Relaxed structures: YCu

Hydrostatic pressure was applied to YCu. The atoms and the lattice relaxed at each pressure.

YCu (Pm-3m), relaxed in PBEsol (GPAW):
{"group": "Pm-3m", "cell": {"a": 3.425}, "sites": [["Cu", "1b", 0.5, 0.5, 0.5], ["Y", "1a", 0, 0, 0]]}

YCu (Pm-3m), relaxed in SCAN (VASP):
{"group": "Pm-3m", "cell": {"a": 3.446}, "sites": [["Cu", "1b", 0.5, 0.5, 0.5], ["Y", "1a", 0, 0, 0]]}

YCu (Pm-3m), at 1 GPa, relaxed in PBEsol (GPAW):
{"group": "Pm-3m", "cell": {"a": 3.411}, "sites": [["Cu", "1b", 0.5, 0.5, 0.5], ["Y", "1a", 0, 0, 0]]}

YCu (Pm-3m), at 1 GPa, relaxed in LDA (CP2K):
{"group": "Pm-3m", "cell": {"a": 3.367}, "sites": [["Cu", "1b", 0.5, 0.5, 0.5], ["Y", "1a", 0, 0, 0]]}

YCu (Pm-3m), at 2 GPa, relaxed in PBEsol (GPAW):
{"group": "Pm-3m", "cell": {"a": 3.397}, "sites": [["Cu", "1b", 0.5, 0.5, 0.5], ["Y", "1a", 0, 0, 0]]}

YCu (Pm-3m), at 2 GPa, relaxed in LDA (CP2K):
{"group": "Pm-3m", "cell": {"a": 3.355}, "sites": [["Cu", "1b", 0.5, 0.5, 0.5], ["Y", "1a", 0, 0, 0]]}

YCu (Pm-3m), at 3 GPa, relaxed in PBEsol (GPAW):
{"group": "Pm-3m", "cell": {"a": 3.384}, "sites": [["Cu", "1b", 0.5, 0.5, 0.5], ["Y", "1a", 0, 0, 0]]}

YCu (Pm-3m), at 3 GPa, relaxed in LDA (CP2K):
{"group": "Pm-3m", "cell": {"a": 3.343}, "sites": [["Cu", "1b", 0.5, 0.5, 0.5], ["Y", "1a", 0, 0, 0]]}

YCu (Pm-3m), at 4 GPa, relaxed in PBEsol (GPAW):
{"group": "Pm-3m", "cell": {"a": 3.372}, "sites": [["Cu", "1b", 0.5, 0.5, 0.5], ["Y", "1a", 0, 0, 0]]}

YCu (Pm-3m), at 4 GPa, relaxed in PBE (VASP):
{"group": "Pm-3m", "cell": {"a": 3.421}, "sites": [["Cu", "1b", 0.5, 0.5, 0.5], ["Y", "1a", 0, 0, 0]]}

YCu (Pm-3m), at 4 GPa, relaxed in LDA (CP2K):
{"group": "Pm-3m", "cell": {"a": 3.332}, "sites": [["Cu", "1b", 0.5, 0.5, 0.5], ["Y", "1a", 0, 0, 0]]}
